Relaxed structures from a DFT study of Sb on Ge's site in Ge (Fd-3m)

They can include metastable forms, forms that only their symmetry keeps from distorting, and reference structures, such as a clean host or a free molecule. Many lattices were held, and may come from another functional.

A supercell with the defect (63 Ge and 1 Sb atoms, charge +1), relaxed in r2SCAN:
64
Lattice="0 0 11.3609 0 -11.3609 0 11.3609 0 0" pbc="T T T"
Sb 0.71 -10.65 0.709
Ge 6.39 -10.652 0.709
Ge 3.579 -7.782 0.727
Ge 9.202 -7.782 0.692
Ge 0.71 -4.971 0.709
Ge 6.391 -4.971 0.709
Ge 3.58 -2.159 0.693
Ge 9.202 -2.158 0.726
Ge 4.979 -9.23 2.131
Ge 2.13 -6.379 2.131
Ge 7.799 -6.379 2.136
Ge 4.981 -3.56 2.137
Ge 10.65 -3.559 2.131
Ge 7.8 -0.709 2.131
Ge 10.551 -9.129 2.229
Ge 2.228 -0.808 2.229
Ge 9.202 -10.667 3.578
Ge 3.58 -10.636 3.579
Ge 0.728 -7.782 3.579
Ge 6.39 -7.808 3.553
Ge 3.554 -4.971 3.553
Ge 9.228 -4.97 3.553
Ge 0.693 -2.159 3.578
Ge 6.393 -2.135 3.553
Ge 2.13 -9.23 4.981
Ge 7.799 -9.224 4.982
Ge 4.971 -6.389 4.972
Ge 10.645 -6.379 4.982
Ge 2.136 -3.56 4.982
Ge 7.809 -3.552 4.973
Ge 4.982 -0.716 4.982
Ge 10.649 -0.709 4.98
Ge 0.71 -10.651 6.39
Ge 6.391 -10.651 6.39
Ge 3.554 -7.808 6.389
Ge 9.227 -7.808 6.39
Ge 0.711 -4.97 6.39
Ge 6.391 -4.971 6.389
Ge 3.555 -2.134 6.391
Ge 9.228 -2.134 6.39
Ge 4.981 -9.225 7.8
Ge 10.649 -9.23 7.801
Ge 2.135 -6.379 7.8
Ge 7.809 -6.388 7.81
Ge 4.971 -3.552 7.81
Ge 10.645 -3.56 7.801
Ge 2.131 -0.709 7.801
Ge 7.799 -0.715 7.801
Ge 3.579 -10.667 9.201
Ge 9.202 -10.635 9.202
Ge 0.693 -7.782 9.201
Ge 6.392 -7.808 9.226
Ge 3.554 -4.971 9.227
Ge 9.227 -4.97 9.226
Ge 0.728 -2.159 9.201
Ge 6.39 -2.135 9.227
Ge 2.228 -9.13 10.551
Ge 4.981 -6.379 10.645
Ge 7.799 -3.56 10.647
Ge 10.551 -0.808 10.552
Ge 7.8 -9.23 10.651
Ge 10.649 -6.379 10.65
Ge 2.13 -3.559 10.651
Ge 4.98 -0.71 10.65

A supercell with the defect (215 Ge and 1 Sb atoms, charge +1), relaxed in r2SCAN:
216
Lattice="0 0 17.0413 0 -17.0413 0 17.0413 0 0" pbc="T T T"
Sb 0.706 -16.328 0.712
Ge 6.403 -16.332 0.709
Ge 12.059 -16.332 0.71
Ge 3.584 -13.458 0.727
Ge 9.231 -13.489 0.71
Ge 14.877 -13.457 0.694
Ge 0.71 -10.639 0.71
Ge 6.401 -10.641 0.712
Ge 12.06 -10.641 0.707
Ge 3.554 -7.811 0.709
Ge 9.231 -7.811 0.709
Ge 14.909 -7.811 0.709
Ge 0.711 -4.983 0.709
Ge 6.401 -4.981 0.706
Ge 12.061 -4.981 0.711
Ge 3.585 -2.164 0.689
Ge 14.878 -2.164 0.725
Ge 9.232 -2.134 0.709
Ge 4.986 -14.911 2.13
Ge 10.645 -14.907 2.134
Ge 2.129 -12.054 2.131
Ge 7.812 -12.067 2.132
Ge 13.471 -12.05 2.139
Ge 4.972 -9.227 2.131
Ge 10.645 -9.225 2.134
Ge 16.327 -9.225 2.134
Ge 2.132 -6.394 2.133
Ge 7.814 -6.393 2.133
Ge 13.488 -6.392 2.131
Ge 4.988 -3.567 2.137
Ge 10.648 -3.552 2.131
Ge 16.331 -3.564 2.13
Ge 7.815 -0.712 2.133
Ge 13.475 -0.708 2.13
Ge 16.226 -14.805 2.236
Ge 2.232 -0.811 2.229
Ge 3.584 -16.315 3.583
Ge 9.231 -16.332 3.552
Ge 14.877 -16.347 3.584
Ge 0.727 -13.456 3.585
Ge 6.397 -13.487 3.554
Ge 12.064 -13.488 3.553
Ge 3.555 -10.646 3.554
Ge 9.231 -10.649 3.552
Ge 14.908 -10.643 3.553
Ge 0.711 -7.811 3.552
Ge 6.393 -7.811 3.551
Ge 12.07 -7.81 3.552
Ge 3.553 -4.977 3.551
Ge 9.232 -4.972 3.551
Ge 14.907 -4.976 3.554
Ge 0.694 -2.163 3.582
Ge 6.398 -2.133 3.551
Ge 12.066 -2.135 3.554
Ge 2.129 -14.911 4.987
Ge 7.812 -14.91 4.974
Ge 13.471 -14.902 4.991
Ge 4.971 -12.069 4.973
Ge 10.646 -12.066 4.976
Ge 16.322 -12.05 4.991
Ge 2.13 -9.227 4.974
Ge 7.81 -9.229 4.973
Ge 13.486 -9.226 4.976
Ge 4.973 -6.392 4.974
Ge 10.649 -6.39 4.973
Ge 16.33 -6.392 4.973
Ge 2.136 -3.567 4.988
Ge 7.812 -3.552 4.974
Ge 13.489 -3.551 4.973
Ge 4.988 -0.716 4.989
Ge 10.647 -0.709 4.974
Ge 16.331 -0.708 4.986
Ge 0.71 -16.331 6.402
Ge 6.401 -16.329 6.4
Ge 12.06 -16.334 6.401
Ge 3.555 -13.487 6.395
Ge 9.231 -13.489 6.392
Ge 14.908 -13.488 6.398
Ge 6.392 -10.65 6.391
Ge 0.712 -10.64 6.401
Ge 12.07 -10.649 6.392
Ge 3.553 -7.811 6.392
Ge 9.231 -7.811 6.391
Ge 14.91 -7.81 6.392
Ge 0.709 -4.981 6.399
Ge 6.393 -4.972 6.391
Ge 12.07 -4.972 6.391
Ge 3.553 -2.133 6.396
Ge 9.232 -2.132 6.392
Ge 14.907 -2.135 6.395
Ge 4.972 -14.91 7.814
Ge 10.645 -14.907 7.817
Ge 16.327 -14.907 7.817
Ge 2.13 -12.067 7.814
Ge 7.81 -12.068 7.812
Ge 13.486 -12.066 7.815
Ge 4.971 -9.23 7.812
Ge 10.649 -9.229 7.813
Ge 16.328 -9.225 7.817
Ge 2.131 -6.394 7.815
Ge 7.811 -6.39 7.812
Ge 13.489 -6.39 7.812
Ge 4.973 -3.552 7.813
Ge 10.65 -3.551 7.811
Ge 16.33 -3.552 7.813
Ge 2.132 -0.712 7.816
Ge 7.814 -0.711 7.815
Ge 13.488 -0.709 7.814
Ge 3.554 -16.332 9.23
Ge 9.231 -16.332 9.231
Ge 14.909 -16.332 9.23
Ge 0.711 -13.489 9.23
Ge 6.393 -13.49 9.23
Ge 12.069 -13.489 9.231
Ge 9.231 -10.65 9.23
Ge 3.553 -10.65 9.23
Ge 14.91 -10.649 9.231
Ge 0.711 -7.811 9.23
Ge 6.393 -7.812 9.23
Ge 12.071 -7.811 9.23
Ge 3.553 -4.974 9.229
Ge 9.232 -4.972 9.229
Ge 14.91 -4.973 9.229
Ge 0.711 -2.134 9.23
Ge 6.394 -2.133 9.229
Ge 12.07 -2.133 9.23
Ge 2.132 -14.908 10.647
Ge 7.814 -14.908 10.648
Ge 13.488 -14.91 10.649
Ge 4.973 -12.067 10.649
Ge 16.33 -12.068 10.649
Ge 2.131 -9.226 10.647
Ge 16.328 -6.394 10.647
Ge 2.13 -3.553 10.648
Ge 13.488 -3.553 10.648
Ge 4.973 -0.71 10.648
Ge 10.646 -0.712 10.647
Ge 16.328 -0.712 10.647
Ge 10.649 -12.068 10.652
Ge 7.811 -9.23 10.651
Ge 13.489 -9.229 10.651
Ge 4.971 -6.391 10.65
Ge 10.65 -6.391 10.651
Ge 7.811 -3.552 10.65
Ge 0.711 -16.332 12.058
Ge 6.401 -16.335 12.06
Ge 12.061 -16.33 12.06
Ge 3.553 -13.49 12.064
Ge 9.232 -13.49 12.069
Ge 14.907 -13.487 12.065
Ge 6.393 -10.651 12.069
Ge 0.709 -10.642 12.06
Ge 12.07 -10.65 12.069
Ge 3.553 -7.812 12.068
Ge 9.232 -7.812 12.069
Ge 14.91 -7.812 12.068
Ge 0.714 -4.982 12.06
Ge 6.394 -4.974 12.067
Ge 12.071 -4.973 12.068
Ge 3.557 -2.137 12.063
Ge 9.232 -2.134 12.067
Ge 14.91 -2.134 12.063
Ge 4.988 -14.904 13.474
Ge 10.648 -14.91 13.489
Ge 16.331 -14.911 13.477
Ge 2.136 -12.053 13.474
Ge 7.812 -12.067 13.489
Ge 13.489 -12.069 13.49
Ge 4.973 -9.228 13.489
Ge 10.65 -9.23 13.49
Ge 16.33 -9.228 13.489
Ge 2.13 -6.393 13.488
Ge 7.811 -6.391 13.49
Ge 13.488 -6.393 13.488
Ge 4.973 -3.553 13.488
Ge 10.648 -3.554 13.488
Ge 16.325 -3.568 13.473
Ge 2.131 -0.711 13.474
Ge 7.814 -0.71 13.488
Ge 13.472 -0.717 13.473
Ge 3.584 -16.352 14.877
Ge 9.232 -16.332 14.908
Ge 14.878 -16.316 14.877
Ge 0.694 -13.459 14.878
Ge 6.398 -13.49 14.909
Ge 12.066 -13.487 14.906
Ge 3.553 -10.645 14.909
Ge 9.231 -10.65 14.909
Ge 14.907 -10.646 14.906
Ge 0.711 -7.811 14.908
Ge 6.394 -7.812 14.908
Ge 12.07 -7.812 14.908
Ge 3.557 -4.978 14.904
Ge 9.232 -4.974 14.908
Ge 14.91 -4.978 14.908
Ge 0.73 -2.165 14.876
Ge 6.399 -2.137 14.904
Ge 12.065 -2.134 14.907
Ge 2.232 -14.811 16.23
Ge 16.23 -0.812 16.229
Ge 7.815 -14.908 16.33
Ge 13.475 -14.911 16.333
Ge 4.988 -12.052 16.326
Ge 10.647 -12.067 16.332
Ge 16.331 -12.055 16.333
Ge 2.132 -9.225 16.33
Ge 7.814 -9.226 16.33
Ge 13.487 -9.227 16.332
Ge 4.973 -6.393 16.331
Ge 10.646 -6.394 16.329
Ge 16.328 -6.395 16.329
Ge 2.131 -3.567 16.33
Ge 7.814 -3.553 16.331
Ge 13.472 -3.568 16.325
Ge 4.988 -0.711 16.33
Ge 10.646 -0.713 16.329

A supercell with the defect (63 Ge and 1 Sb atoms, charge +1), relaxed in HSE06 with r2SCAN's correction to the forces for the k-mesh:
64
Lattice="0 0 11.3504 0 -11.3504 0 11.3504 0 0" pbc="T T T"
Sb 0.711 -10.642 0.708
Ge 6.385 -10.642 0.708
Ge 3.576 -7.776 0.726
Ge 9.195 -7.777 0.691
Ge 0.71 -4.967 0.709
Ge 6.386 -4.966 0.709
Ge 3.575 -2.156 0.692
Ge 9.195 -2.156 0.726
Ge 4.975 -9.22 2.13
Ge 2.128 -6.373 2.13
Ge 7.793 -6.373 2.134
Ge 4.975 -3.556 2.135
Ge 10.639 -3.556 2.129
Ge 7.792 -0.709 2.129
Ge 10.547 -9.128 2.222
Ge 2.221 -0.802 2.223
Ge 6.386 -7.801 3.549
Ge 9.22 -4.966 3.55
Ge 6.386 -2.132 3.55
Ge 9.196 -10.659 3.573
Ge 3.575 -10.624 3.574
Ge 0.728 -7.777 3.573
Ge 3.552 -4.966 3.55
Ge 0.692 -2.156 3.573
Ge 2.128 -9.221 4.977
Ge 7.793 -9.216 4.976
Ge 4.967 -6.383 4.968
Ge 10.635 -6.374 4.976
Ge 2.133 -3.555 4.977
Ge 7.801 -3.548 4.968
Ge 4.976 -0.714 4.977
Ge 10.639 -0.709 4.977
Ge 0.71 -10.642 6.384
Ge 6.386 -10.641 6.384
Ge 3.552 -7.8 6.383
Ge 9.22 -7.8 6.384
Ge 0.711 -4.966 6.383
Ge 6.385 -4.967 6.384
Ge 3.551 -2.132 6.385
Ge 9.219 -2.133 6.383
Ge 4.975 -9.216 7.794
Ge 10.639 -9.221 7.794
Ge 2.133 -6.373 7.794
Ge 7.801 -6.383 7.803
Ge 10.634 -3.557 7.794
Ge 4.966 -3.548 7.802
Ge 2.127 -0.709 7.794
Ge 7.792 -0.714 7.794
Ge 3.575 -10.658 9.194
Ge 9.195 -10.625 9.194
Ge 0.692 -7.777 9.194
Ge 6.386 -7.8 9.218
Ge 3.551 -4.966 9.218
Ge 9.219 -4.967 9.218
Ge 0.726 -2.157 9.194
Ge 6.384 -2.132 9.218
Ge 2.221 -9.126 10.548
Ge 10.546 -0.802 10.548
Ge 7.792 -9.221 10.641
Ge 4.975 -6.373 10.636
Ge 10.639 -6.374 10.641
Ge 2.127 -3.556 10.641
Ge 7.793 -3.556 10.636
Ge 4.974 -0.709 10.641

A supercell with the defect (63 Ge and 1 Sb atoms, charge +1), relaxed in PBEsol with r2SCAN's correction to the forces for the k-mesh:
64
Lattice="0 0 11.4023 0 -11.4023 0 11.4023 0 0" pbc="T T T"
Sb 0.714 -10.69 0.712
Ge 6.414 -10.69 0.712
Ge 3.593 -7.81 0.73
Ge 9.236 -7.811 0.693
Ge 0.714 -4.989 0.712
Ge 6.415 -4.988 0.712
Ge 3.592 -2.167 0.693
Ge 9.236 -2.167 0.73
Ge 4.997 -9.262 2.14
Ge 2.137 -6.401 2.14
Ge 7.828 -6.402 2.145
Ge 4.997 -3.572 2.144
Ge 10.688 -3.573 2.139
Ge 7.827 -0.712 2.139
Ge 10.59 -9.165 2.236
Ge 2.235 -0.81 2.237
Ge 3.593 -10.672 3.592
Ge 9.236 -10.709 3.59
Ge 0.732 -7.811 3.591
Ge 6.414 -7.836 3.566
Ge 3.568 -4.989 3.566
Ge 9.262 -4.989 3.566
Ge 0.694 -2.167 3.591
Ge 6.415 -2.142 3.566
Ge 2.137 -9.263 5
Ge 7.828 -9.257 4.999
Ge 4.989 -6.411 4.991
Ge 10.684 -6.402 5
Ge 2.143 -3.572 4.999
Ge 7.837 -3.564 4.99
Ge 4.999 -0.717 5
Ge 10.688 -0.711 5
Ge 0.713 -10.69 6.413
Ge 6.415 -10.69 6.413
Ge 3.568 -7.836 6.412
Ge 9.262 -7.836 6.413
Ge 0.714 -4.989 6.413
Ge 6.415 -4.989 6.413
Ge 3.568 -2.142 6.413
Ge 9.262 -2.142 6.412
Ge 4.997 -9.258 7.83
Ge 10.688 -9.263 7.83
Ge 2.143 -6.403 7.829
Ge 7.837 -6.412 7.839
Ge 4.989 -3.564 7.838
Ge 10.682 -3.573 7.829
Ge 2.137 -0.712 7.829
Ge 7.828 -0.718 7.83
Ge 3.592 -10.709 9.235
Ge 9.236 -10.673 9.235
Ge 0.694 -7.811 9.235
Ge 0.732 -2.168 9.234
Ge 6.415 -7.837 9.26
Ge 3.568 -4.989 9.26
Ge 9.262 -4.99 9.26
Ge 6.413 -2.142 9.26
Ge 2.235 -9.164 10.592
Ge 10.591 -0.81 10.592
Ge 7.827 -9.263 10.69
Ge 4.999 -6.402 10.685
Ge 10.688 -6.401 10.69
Ge 2.137 -3.573 10.689
Ge 7.828 -3.572 10.684
Ge 4.997 -0.712 10.69
